Relaxed structures: MgCaO2

Biaxial strain was applied to MgCaO2 in the (11-20) plane. Positive strain is tensile. Indices refer to the conventional cell of the ordered crystal (R-3m). The atoms and the rest of the lattice relaxed, so that the only stress is the imposed one.

MgCaO2 (R-3m), -2% biaxial strain in the (11-20) plane, relaxed in PBEsol (VASP):
{"group": "C2/m", "cell": {"a": 5.404, "b": 3.226, "c": 5.413, "beta": 109.44}, "sites": [["Ca", "2d", 0, 0.5, 0.5], ["Mg", "2a", 0, 0, 0], ["O", "4i", 0.2449, 0.5, 0.2256]]}

MgCaO2 (R-3m), -1% biaxial strain in the (11-20) plane, relaxed in PBEsol (VASP):
{"group": "C2/m", "cell": {"a": 5.459, "b": 3.204, "c": 5.468, "beta": 109.44}, "sites": [["Ca", "2d", 0, 0.5, 0.5], ["Mg", "2a", 0, 0, 0], ["O", "4i", 0.2435, 0.5, 0.2258]]}

MgCaO2 (R-3m), +1% biaxial strain in the (11-20) plane, relaxed in PBEsol (VASP):
{"group": "C2/m", "cell": {"a": 5.57, "b": 3.165, "c": 5.578, "beta": 109.44}, "sites": [["Ca", "2d", 0, 0.5, 0.5], ["Mg", "2a", 0, 0, 0], ["O", "4i", 0.2405, 0.5, 0.2266]]}

MgCaO2 (R-3m), +2% biaxial strain in the (11-20) plane, relaxed in PBEsol (VASP):
{"group": "C2/m", "cell": {"a": 5.625, "b": 3.147, "c": 5.634, "beta": 109.44}, "sites": [["Ca", "2d", 0, 0.5, 0.5], ["Mg", "2a", 0, 0, 0], ["O", "4i", 0.2388, 0.5, 0.227]]}

MgCaO2 (R-3m), +2% biaxial strain in the (11-20) plane, other dimensions held, relaxed in PBEsol (VASP):
{"group": "C2/m", "cell": {"a": 5.625, "b": 3.184, "c": 5.634, "beta": 109.44}, "sites": [["Ca", "2d", 0, 0.5, 0.5], ["Mg", "2a", 0, 0, 0], ["O", "4i", 0.2401, 0.5, 0.2273]]}
